Cs2K2Na4TeSe3 (Pm)

Cs2K2Na4TeSe3 was built from CsKNa2Te2 (P4mm) by rearranging the K and Cs atoms into a pattern of space group P21/m, then replacing 75% of the Te by Se in an ordered pattern.

Method
HSE06: hybrid DFT (VASP), gave the structure
G0W0@PBEsol: many-body GW (VASP), at the HSE06 geometry

Computing times, on virtual CPUs of a shared AMD EPYC server
Method | k-points | One run
HSE06 (VASP) | 2×3×2 | 6 min on 8 CPUs
r2SCAN (VASP) | 3×5×3 | 4.2 min on 2 CPUs
LAK (VASP) | 3×5×3 | 6.5 min on 1 CPU
B1WC (VASP) | 2×3×2 | 77 s on 16 CPUs
G0W0@PBEsol (VASP) | 2×3×2 | 14 min on 16 CPUs
evGW0@r2SCAN (VASP) | 2×2×2 | 22 min on 16 CPUs
One run is the wall time to compute the 12-atom cell from scratch, at fixed geometry with those k-points, plus any analysis of its bands, orbitals and charges, which differs between methods. Semilocal runs correct the energies, forces and stresses of HSE06 (VASP) for a coarse k-mesh, and a single run's time leaves them out.

The G0W0@PBEsol gap is rough, as its basis and k-mesh aren't fully converged. Spin-orbit coupling is left out of the properties listed below, though the crystal holds Te. The HSE06 k-mesh is coarse, which can put its gap about 0.05 eV off.

Properties
Property | Method and value
Band gap (eV) | HSE06 gives 2.65, G0W0@PBEsol gives 3.13
Formation energy (eV/atom) | HSE06 gives −1.169
Volume per atom (Å³) | HSE06 gives 33.41

In HSE06 the gap is indirect; the valence edge is mainly Te p; the conduction edge is mainly Se s and Na s. The self-consistent evGW0@r2SCAN in the program VASP gives a band gap of 3.54 eV. Local-orbital LDA in the program SIESTA disagrees on the band gap, giving 1.59 eV. PBEsol in the program VASP disagrees on the band gap, giving 1.80 eV.

Stability
At 0 K, the machine-learned potential MACE-MPA-0 finds no imaginary vibration in a supercell of 24 atoms. Its HSE06 energy of mixing from CsKNa2Te2 and CsKNa2Se2 in the P21/m structure is +10 meV/atom.

Structure
The crystal is monoclinic (Pm). Its primitive cell in extended XYZ format, in Å:
12
Lattice="0 -4.9554 -8.1623 4.9474 0 0 0 -4.9672 8.1698" pbc="T T T"
Na 2.474 -4.944 -2.834
Na 2.474 -4.983 5.438
Na 0 -2.538 -2.766
Na 0 -7.397 -2.789
K 2.474 -7.543 2.551
K 0 -9.853 -0.075
Cs 2.474 -2.358 2.387
Cs 0 -4.989 -0.037
Se 0 -4.909 -4.491
Se 2.474 -2.444 -1.177
Se 2.474 -7.51 -1.095
Te 0 -5.029 3.618